Relaxed structures: MgZn4S5

Biaxial strain was applied to MgZn4S5 in the (0001) plane. Positive strain is tensile. Indices refer to the conventional cell of the ordered crystal (R3m). The atoms and the rest of the lattice relaxed, so that the only stress is the imposed one.

MgZn4S5 (R3m), -1.5% biaxial strain in the (0001) plane, relaxed in PBE:
{"group": "R3m", "cell": {"a": 3.824, "c": 48.113}, "sites": [["Mg", "3a", 0, 0, 0.8669], ["S", "3a", 0, 0, 0.0498], ["S", "3a", 0, 0, 0.3175], ["S", "3a", 0, 0, 0.5142], ["S", "3a", 0, 0, 0.782], ["S", "3a", 0, 0, 0.9182], ["Zn", "3a", 0, 0, 0.0009], ["Zn", "3a", 0, 0, 0.2686], ["Zn", "3a", 0, 0, 0.4654], ["Zn", "3a", 0, 0, 0.7331]]}

MgZn4S5 (R3m), -1.5% biaxial strain in the (0001) plane, relaxed in r2SCAN:
{"group": "R3m", "cell": {"a": 3.788, "c": 47.703}, "sites": [["Mg", "3a", 0, 0, 0.133], ["S", "3a", 0, 0, 0.0816], ["S", "3a", 0, 0, 0.2181], ["S", "3a", 0, 0, 0.4859], ["S", "3a", 0, 0, 0.6824], ["S", "3a", 0, 0, 0.9503], ["Zn", "3a", 0, 0, 0.2669], ["Zn", "3a", 0, 0, 0.5347], ["Zn", "3a", 0, 0, 0.7312], ["Zn", "3a", 0, 0, 0.9991]]}

MgZn4S5 (R3m), +1.5% biaxial strain in the (0001) plane, relaxed in PBE:
{"group": "R3m", "cell": {"a": 3.941, "c": 47.22}, "sites": [["Mg", "3a", 0, 0, 0.1338], ["S", "3a", 0, 0, 0.0814], ["S", "3a", 0, 0, 0.2174], ["S", "3a", 0, 0, 0.485], ["S", "3a", 0, 0, 0.682], ["S", "3a", 0, 0, 0.9497], ["Zn", "3a", 0, 0, 0.2674], ["Zn", "3a", 0, 0, 0.535], ["Zn", "3a", 0, 0, 0.732], ["Zn", "3a", 0, 0, 0.9997]]}

MgZn4S5 (R3m), +1.5% biaxial strain in the (0001) plane, relaxed in r2SCAN:
{"group": "R3m", "cell": {"a": 3.903, "c": 46.791}, "sites": [["Mg", "3a", 0, 0, 0.8663], ["S", "3a", 0, 0, 0.0503], ["S", "3a", 0, 0, 0.3181], ["S", "3a", 0, 0, 0.5148], ["S", "3a", 0, 0, 0.7825], ["S", "3a", 0, 0, 0.9188], ["Zn", "3a", 0, 0, 0.0003], ["Zn", "3a", 0, 0, 0.2681], ["Zn", "3a", 0, 0, 0.4649], ["Zn", "3a", 0, 0, 0.7325]]}

MgZn4S5 (R3m), +3% biaxial strain in the (0001) plane, relaxed in PBE:
{"group": "R3m", "cell": {"a": 3.999, "c": 46.793}, "sites": [["Mg", "3a", 0, 0, 0.1341], ["S", "3a", 0, 0, 0.0812], ["S", "3a", 0, 0, 0.2171], ["S", "3a", 0, 0, 0.4846], ["S", "3a", 0, 0, 0.6818], ["S", "3a", 0, 0, 0.9495], ["Zn", "3a", 0, 0, 0.2676], ["Zn", "3a", 0, 0, 0.5351], ["Zn", "3a", 0, 0, 0.7323], ["Zn", "3a", 0, 0, 0]]}

MgZn4S5 (R3m), +3% biaxial strain in the (0001) plane, relaxed in r2SCAN:
{"group": "R3m", "cell": {"a": 3.961, "c": 46.351}, "sites": [["Mg", "3a", 0, 0, 0.8659], ["S", "3a", 0, 0, 0.0506], ["S", "3a", 0, 0, 0.3184], ["S", "3a", 0, 0, 0.5152], ["S", "3a", 0, 0, 0.7828], ["S", "3a", 0, 0, 0.919], ["Zn", "3a", 0, 0, 0], ["Zn", "3a", 0, 0, 0.2678], ["Zn", "3a", 0, 0, 0.4647], ["Zn", "3a", 0, 0, 0.7323]]}

MgZn4S5 (R3m), +3% biaxial strain in the (0001) plane, other dimensions held, relaxed in PBE:
{"group": "R3m", "cell": {"a": 3.999, "c": 47.661}, "sites": [["Mg", "3a", 0, 0, 0.1339], ["S", "3a", 0, 0, 0.0814], ["S", "3a", 0, 0, 0.2174], ["S", "3a", 0, 0, 0.485], ["S", "3a", 0, 0, 0.682], ["S", "3a", 0, 0, 0.9497], ["Zn", "3a", 0, 0, 0.2674], ["Zn", "3a", 0, 0, 0.5349], ["Zn", "3a", 0, 0, 0.732], ["Zn", "3a", 0, 0, 0.9997]]}

MgZn4S5 (R3m), +3% biaxial strain in the (0001) plane, other dimensions held, relaxed in r2SCAN:
{"group": "R3m", "cell": {"a": 3.961, "c": 47.244}, "sites": [["Mg", "3a", 0, 0, 0.8661], ["S", "3a", 0, 0, 0.0503], ["S", "3a", 0, 0, 0.3182], ["S", "3a", 0, 0, 0.5148], ["S", "3a", 0, 0, 0.7825], ["S", "3a", 0, 0, 0.9188], ["Zn", "3a", 0, 0, 0.0003], ["Zn", "3a", 0, 0, 0.2682], ["Zn", "3a", 0, 0, 0.4649], ["Zn", "3a", 0, 0, 0.7325]]}
